Magnetic moments of MoMnPb2Sn2 (C222)

The starting structure is that of MoSn2 (P6222), with the Mo on one of its sites replaced by Mn, and the Sn on one of its sites replaced by Pb.

VASP relaxed the atoms and the lattice in PBE, with PBE PAW potentials (Mn_pv, Mo_pv, Sn_d, Pb_d), a 520 eV cutoff, Gaussian smearing of 0.1 eV and 5×5×2 k-points along the computed cell's own vectors. The spins are collinear and spin–orbit coupling is left out, so no moment has an orbital part. An atom's moment is the part within a sphere round it, so the atoms' moments needn't add up to the cell's. In a test, such moments on V to Ni lay typically 0.2 to 0.4 μB from measured ordered moments. In a test, a search of spin orders like the one below ended with antiparallel spins for three in four known antiferromagnets, and with parallel ones for seven in eight ferromagnets.

Computing times, on virtual CPUs of a shared Intel Xeon server
Method | k-points | Work | Runs | Total CPU time
PBE (VASP) | 5×5×2 | 1 cell of 18 atoms, relaxed | 5 | 5.8 h
A total includes any relaxation, mostly from another method's geometry, and further runs for band edges, spin states, other properties or references, whose cells and meshes can differ.

The relaxed crystal lies within 0.1 Å of the higher symmetry P6222. In a test of crystals so near a higher symmetry, about one in twenty had stopped over 1 meV per atom short of its minimum. The PBE formation energy is against the pure elements, each relaxed by the same method, and has no fitted corrections. In a test on known compounds, such values lay typically 0.05 eV per atom from measured enthalpies, and over 0.18 in one case of ten.

The crystal is orthorhombic (C222). Its 18-atom cell in extended XYZ format, in Å:
18
Lattice="5.752 -0.0025 0 -2.8781 4.9851 0 0 0 13.9531" pbc="T T T"
Mn 0 0 0.006
Mn 0 0 4.645
Mn 0 0 9.302
Mo 2.876 -0.001 0.009
Mo 1.437 2.491 4.642
Mo -1.439 2.493 9.302
Sn -0.004 1.652 6.97
Sn 4.323 0.827 11.634
Sn 1.451 0.838 2.326
Sn 1.422 4.145 2.326
Sn -1.449 4.156 11.634
Sn 2.878 3.33 6.97
Pb 2.876 -0.001 5.433
Pb 1.437 2.491 10.065
Pb -1.439 2.493 0.769
Pb 2.876 -0.001 8.54
Pb 1.437 2.491 13.171
Pb -1.439 2.493 3.882

Spin moments in μB, in the same order of atoms:
PBE: 3.23 3.23 −3.22 −0.04 −0.04 0.03 0.00 0.00 −0.05 −0.05 0.00 0.00 −0.02 0.03 −0.04 0.03 −0.02 −0.04

Property | Method and value
Net spin moment of the 18-atom cell | PBE gives 3.06 μB
Formation energy | PBE gives 0.183 eV/atom
Volume | PBE gives 22.22 Å³ per atom

In PBE the state given has antiparallel spins that don't cancel, and no gap or one of under 0.1 eV. Its spins started with sizes of 4 μB on Mn. The crystal was first relaxed from a start with parallel spins, and one other pattern of signs was then tried at that geometry. That lay 5 meV per atom of Mn below the first state, so it was relaxed in its turn and is the one given. The first had parallel spins, with a net moment of 9.26 μB for this cell. So small a difference leaves the true order open. The relaxation kept the symmetry of the atoms and their starting spins. Any distortions of under 0.02 Å were then averaged out. The crystal started in the space group P6222 and ended in C222. That change may belong to this one state at 0 K, and need not be seen in a sample.

As the formation energy is positive, the crystal is unstable against its elements in this method.